Relaxed structures: NiSi

In NiSi, every Si atom was replaced by Ge or Sn. Each began in the structure of NiSi, and the atoms and the lattice relaxed within its symmetry.

NiGe (Pnma), relaxed in LDA (CP2K):
{"group": "Pnma", "cell": {"a": 5.242, "b": 3.395, "c": 5.692}, "sites": [["Ge", "4c", 0.1896, 0.25, 0.4122], ["Ni", "4c", 0.006, 0.25, 0.8112]]}

NiSn (Pnma), relaxed in PBEsol (our DFT code):
{"group": "Pnma", "cell": {"a": 5.797, "b": 3.836, "c": 5.836}, "sites": [["Ni", "4c", 0.0136, 0.25, 0.8169], ["Sn", "4c", 0.1912, 0.25, 0.3937]]}

NiGe (Pnma), held on the lattice of NiSi, relaxed in PBEsol (our DFT code):
{"group": "Pnma", "cell": {"a": 5.135, "b": 3.318, "c": 5.546}, "sites": [["Ge", "4c", 0.1826, 0.25, 0.4113], ["Ni", "4c", 0.0106, 0.25, 0.8157]]}

NiGe (Pnma), held on the lattice of NiSi, relaxed in LDA (CP2K):
{"group": "Pnma", "cell": {"a": 5.074, "b": 3.296, "c": 5.485}, "sites": [["Ge", "4c", 0.183, 0.25, 0.4112], ["Ni", "4c", 0.0101, 0.25, 0.8158]]}
